Relaxed structures: Sc4GaN5

Films of Sc4GaN5 with (010) faces were cut to different thicknesses. Each has the bulk's composition, and bare surfaces. The in-plane lattice was held at the bulk's, and all atoms relaxed.

Sc4GaN5 (Immm), relaxed in r2SCAN (VASP):
{"group": "Immm", "cell": {"a": 3.152, "b": 4.495, "c": 15.671}, "sites": [["Ga", "2a", 0, 0, 0], ["N", "2d", 0, 0.5, 0], ["N", "4j", 0, 0.5, 0.2002], ["N", "4j", 0, 0.5, 0.4042], ["Sc", "4i", 0, 0, 0.1984], ["Sc", "4i", 0, 0, 0.4024]]}

The (010) surface of Sc4GaN5 (Immm), 4.5 Å film, relaxed in r2SCAN (VASP):
20
Lattice="15.6709 0 0 0 3.1524 0 0 0 15.2324" pbc="T T F"
N 0 0 6.273
Sc 1.577 1.576 6.391
Sc 14.094 1.576 6.391
N 3.185 0 6.508
N 12.486 0 6.508
Sc 4.784 1.576 6.59
Sc 10.887 1.576 6.59
N 6.375 0 6.699
N 9.296 0 6.699
Ga 7.835 1.576 6.873
Ga 0 0 8.359
N 1.461 1.576 8.534
N 14.21 1.576 8.534
Sc 3.052 0 8.643
Sc 12.619 0 8.643
N 4.651 1.576 8.724
N 11.02 1.576 8.724
Sc 6.258 0 8.841
Sc 9.412 0 8.841
N 7.835 1.576 8.959

The (010) surface of Sc4GaN5 (Immm), 4.5 Å film, relaxed in PBEsol (VASP):
20
Lattice="15.5596 0 0 0 3.1335 0 0 0 15.2324" pbc="T T F"
N 0 0 6.269
Sc 1.566 1.567 6.398
Sc 13.993 1.567 6.398
N 3.16 0 6.518
N 12.4 0 6.518
Sc 4.75 1.567 6.599
Sc 10.809 1.567 6.599
N 6.323 0 6.704
N 9.237 0 6.704
Ga 7.78 1.567 6.881
Ga 0 0 8.351
N 1.457 1.567 8.528
N 14.103 1.567 8.528
Sc 3.03 0 8.633
Sc 12.53 0 8.633
N 4.62 1.567 8.715
N 10.94 1.567 8.715
Sc 6.214 0 8.834
Sc 9.346 0 8.834
N 7.78 1.567 8.964

The (010) surface of Sc4GaN5 (Immm), 6.7 Å film, relaxed in r2SCAN (VASP):
30
Lattice="15.6709 0 0 0 3.1524 0 0 0 17.4649" pbc="T T F"
N 3.171 0 6.527
N 6.356 0 6.498
N 9.315 0 6.498
N 12.5 0 6.527
Sc 4.766 1.576 6.503
Sc 10.905 1.576 6.503
N 0 0 6.562
Sc 1.565 1.576 6.573
Ga 7.835 1.576 6.625
Sc 14.106 1.576 6.573
Ga 0 0 8.732
Sc 3.162 0 8.732
Sc 6.313 0 8.732
Sc 9.358 0 8.732
Sc 12.509 0 8.732
N 1.55 1.576 8.732
N 4.74 1.576 8.732
N 7.835 1.576 8.732
N 10.93 1.576 8.732
N 14.121 1.576 8.732
Ga 7.835 1.576 10.84
N 0 0 10.903
N 3.171 0 10.938
N 12.5 0 10.938
Sc 1.565 1.576 10.892
Sc 14.106 1.576 10.892
N 6.356 0 10.966
N 9.315 0 10.966
Sc 4.766 1.576 10.961
Sc 10.905 1.576 10.961

The (010) surface of Sc4GaN5 (Immm), 6.7 Å film, relaxed in PBEsol (VASP):
30
Lattice="15.5596 0 0 0 3.1335 0 0 0 17.4649" pbc="T T F"
N 3.146 0 6.546
N 6.302 0 6.508
N 9.257 0 6.508
N 12.414 0 6.546
Sc 4.73 1.567 6.525
Sc 10.829 1.567 6.525
N 0 0 6.568
Sc 1.555 1.567 6.59
Ga 7.78 1.567 6.632
Sc 14.005 1.567 6.59
Ga 0 0 8.732
Sc 3.14 0 8.732
Sc 6.269 0 8.732
Sc 9.29 0 8.732
Sc 12.42 0 8.732
N 1.548 1.567 8.732
N 4.711 1.567 8.732
N 7.78 1.567 8.732
N 10.849 1.567 8.732
N 14.011 1.567 8.732
Ga 7.78 1.567 10.833
N 0 0 10.897
N 3.146 0 10.919
N 12.414 0 10.919
Sc 1.555 1.567 10.875
Sc 4.73 1.567 10.94
Sc 10.829 1.567 10.94
Sc 14.005 1.567 10.875
N 6.302 0 10.957
N 9.257 0 10.957

The (010) surface of Sc4GaN5 (Immm), 8.9 Å film, relaxed in r2SCAN (VASP):
40
Lattice="15.6709 0 0 0 3.1524 0 0 0 19.6973" pbc="T T F"
N 0 0 6.453
N 3.184 0 6.499
N 12.487 0 6.499
Sc 1.579 1.576 6.487
Sc 4.789 1.576 6.523
Sc 10.882 1.576 6.523
Sc 14.092 1.576 6.487
N 6.37 0 6.564
N 9.301 0 6.564
Ga 7.835 1.576 6.702
Ga 0 0 8.587
N 1.523 1.576 8.648
N 14.148 1.576 8.648
Sc 3.134 0 8.69
Sc 12.537 0 8.69
N 4.717 1.576 8.725
N 10.954 1.576 8.725
Sc 6.312 0 8.795
Sc 9.359 0 8.795
N 7.835 1.576 8.833
N 0 0 10.865
Sc 1.523 1.576 10.903
Sc 14.148 1.576 10.903
N 3.118 0 10.972
N 6.313 0 11.049
N 9.358 0 11.049
N 12.552 0 10.972
Sc 4.701 1.576 11.008
Sc 10.97 1.576 11.008
Ga 7.835 1.576 11.11
Ga 0 0 12.995
N 1.466 1.576 13.133
N 14.205 1.576 13.133
Sc 3.047 0 13.175
Sc 6.257 0 13.21
Sc 9.414 0 13.21
Sc 12.624 0 13.175
N 4.652 1.576 13.199
N 7.835 1.576 13.245
N 11.019 1.576 13.199

The (010) surface of Sc4GaN5 (Immm), 8.9 Å film, relaxed in PBEsol (VASP):
40
Lattice="15.5596 0 0 0 3.1335 0 0 0 19.6973" pbc="T T F"
N 0 0 6.474
N 3.159 0 6.529
N 12.401 0 6.529
Sc 1.568 1.567 6.52
Sc 13.991 1.567 6.52
N 6.316 0 6.584
N 9.243 0 6.584
Sc 4.75 1.567 6.553
Sc 10.809 1.567 6.553
Ga 7.78 1.567 6.721
Ga 0 0 8.605
Sc 3.111 0 8.704
Sc 12.448 0 8.704
N 1.524 1.567 8.661
N 4.687 1.567 8.733
N 10.873 1.567 8.733
N 14.035 1.567 8.661
Sc 6.265 0 8.802
Sc 9.295 0 8.802
N 7.78 1.567 8.848
N 0 0 10.849
Sc 1.515 1.567 10.896
Sc 14.045 1.567 10.896
N 3.093 0 10.964
N 6.256 0 11.037
N 9.304 0 11.037
N 12.467 0 10.964
Sc 4.669 1.567 10.993
Sc 10.891 1.567 10.993
Ga 7.78 1.567 11.093
Ga 0 0 12.976
Sc 3.029 0 13.145
Sc 12.53 0 13.145
N 1.464 1.567 13.114
N 14.096 1.567 13.114
Sc 6.212 0 13.178
Sc 9.348 0 13.178
N 4.621 1.567 13.169
N 7.78 1.567 13.223
N 10.939 1.567 13.169
